Relaxed structures: Lu3PbC

Superlattices of Lu3PbC and Lu3InC were built with (001) interfaces. Each has n planes of Pb and then n of In, and n was varied. Each stands free: its atoms and lattice relaxed, so the two kinds of layer share one in-plane lattice. The two pure crystals are given unstrained, in the same structure.

Lu6InPbC2 (P4/mmm), 1 + 1 superlattice, relaxed in PBEsol (VASP):
{"group": "P4/mmm", "cell": {"a": 4.717, "c": 9.432}, "sites": [["C", "2h", 0.5, 0.5, 0.251], ["In", "1a", 0, 0, 0], ["Lu", "1c", 0.5, 0.5, 0], ["Lu", "1d", 0.5, 0.5, 0.5], ["Lu", "4i", 0, 0.5, 0.2457], ["Pb", "1b", 0, 0, 0.5]]}

Lu6InPbC2 (P4/mmm), 2 + 2 superlattice, relaxed in r2SCAN (VASP):
{"group": "P4/mmm", "cell": {"a": 4.765, "c": 19.054}, "sites": [["C", "1c", 0.5, 0.5, 0], ["C", "1d", 0.5, 0.5, 0.5], ["C", "2h", 0.5, 0.5, 0.2508], ["In", "2g", 0, 0, 0.1251], ["Lu", "2e", 0, 0.5, 0.5], ["Lu", "2f", 0, 0.5, 0], ["Lu", "2h", 0.5, 0.5, 0.1244], ["Lu", "2h", 0.5, 0.5, 0.3745], ["Lu", "4i", 0, 0.5, 0.2473], ["Pb", "2g", 0, 0, 0.3748]]}

Lu6InPbC2 (P4/mmm), 2 + 2 superlattice, relaxed in PBEsol (VASP):
{"group": "P4/mmm", "cell": {"a": 4.719, "c": 18.866}, "sites": [["C", "1c", 0.5, 0.5, 0], ["C", "1d", 0.5, 0.5, 0.5], ["C", "2h", 0.5, 0.5, 0.2506], ["In", "2g", 0, 0, 0.125], ["Lu", "2e", 0, 0.5, 0.5], ["Lu", "2f", 0, 0.5, 0], ["Lu", "2h", 0.5, 0.5, 0.1244], ["Lu", "2h", 0.5, 0.5, 0.3745], ["Lu", "4i", 0, 0.5, 0.2473], ["Pb", "2g", 0, 0, 0.3747]]}

Lu3InC (Pm-3m), relaxed in r2SCAN (VASP):
{"group": "Pm-3m", "cell": {"a": 4.766}, "sites": [["C", "1b", 0.5, 0.5, 0.5], ["In", "1a", 0, 0, 0], ["Lu", "3c", 0, 0.5, 0.5]]}
